Relaxed structures: CoAl

The amount of Ru in CoAl was varied, by putting it in place of one Co atom in cells of 32, 16 and 8 atoms. In each cell the atoms and the lattice relaxed.

Ru substituting for Co in CoAl (Pm-3m), 6.25% Ru, relaxed in PBE (Quantum ESPRESSO):
{"group": "Fm-3m", "cell": {"a": 11.454}, "sites": [["Al", "32f", 0.1247, 0.1247, 0.3753], ["Al", "32f", 0.1263, 0.1263, 0.1263], ["Co", "4b", 0, 0, 0.5], ["Co", "8c", 0.25, 0.25, 0.25], ["Co", "24d", 0, 0.25, 0.25], ["Co", "24e", 0, 0, 0.2519], ["Ru", "4a", 0, 0, 0]]}

Ru substituting for Co in CoAl (Pm-3m), 12.5% Ru, relaxed in PBE (Quantum ESPRESSO):
{"group": "Pm-3m", "cell": {"a": 5.752}, "sites": [["Al", "8g", 0.2518, 0.2518, 0.2518], ["Co", "1b", 0.5, 0.5, 0.5], ["Co", "3c", 0, 0.5, 0.5], ["Co", "3d", 0, 0, 0.5], ["Ru", "1a", 0, 0, 0]]}

Ru substituting for Co in CoAl (Pm-3m), 25% Ru, relaxed in PBE (Quantum ESPRESSO):
{"group": "Im-3m", "cell": {"a": 5.794}, "sites": [["Al", "8c", 0.25, 0.25, 0.25], ["Co", "6b", 0, 0, 0.5], ["Ru", "2a", 0, 0, 0]]}
